Relaxed structures: Fe2AlB2

Biaxial strain was applied to Fe2AlB2 in the (001) plane. Positive strain is tensile. The atoms and the rest of the lattice relaxed, so that the only stress is the imposed one.

Fe2AlB2 (Cmmm), -1.6% biaxial strain in the (001) plane, spin-polarized, relaxed in PBE (VASP):
{"group": "Cmmm", "cell": {"a": 2.868, "b": 10.846, "c": 2.889}, "sites": [["Al", "2a", 0, 0, 0], ["B", "4i", 0, 0.2057, 0], ["Fe", "4j", 0, 0.3543, 0.5]]}

Fe2AlB2 (Cmmm), -0.8% biaxial strain in the (001) plane, spin-polarized, relaxed in PBE (VASP):
{"group": "Cmmm", "cell": {"a": 2.891, "b": 10.934, "c": 2.872}, "sites": [["Al", "2a", 0, 0, 0], ["B", "4i", 0, 0.206, 0], ["Fe", "4j", 0, 0.3539, 0.5]]}

Fe2AlB2 (Cmmm), +0.8% biaxial strain in the (001) plane, spin-polarized, relaxed in PBE (VASP):
{"group": "Cmmm", "cell": {"a": 2.938, "b": 11.111, "c": 2.834}, "sites": [["Al", "2a", 0, 0, 0], ["B", "4i", 0, 0.2066, 0], ["Fe", "4j", 0, 0.3534, 0.5]]}

Fe2AlB2 (Cmmm), +1.6% biaxial strain in the (001) plane, spin-polarized, relaxed in PBE (VASP):
{"group": "Cmmm", "cell": {"a": 2.961, "b": 11.199, "c": 2.817}, "sites": [["Al", "2a", 0, 0, 0], ["B", "4i", 0, 0.2069, 0], ["Fe", "4j", 0, 0.3529, 0.5]]}

Fe2AlB2 (Cmmm), +1.6% biaxial strain in the (001) plane, other dimensions held, spin-polarized, relaxed in PBE (VASP):
{"group": "Cmmm", "cell": {"a": 2.961, "b": 11.199, "c": 2.852}, "sites": [["Al", "2a", 0, 0, 0], ["B", "4i", 0, 0.2071, 0], ["Fe", "4j", 0, 0.3525, 0.5]]}
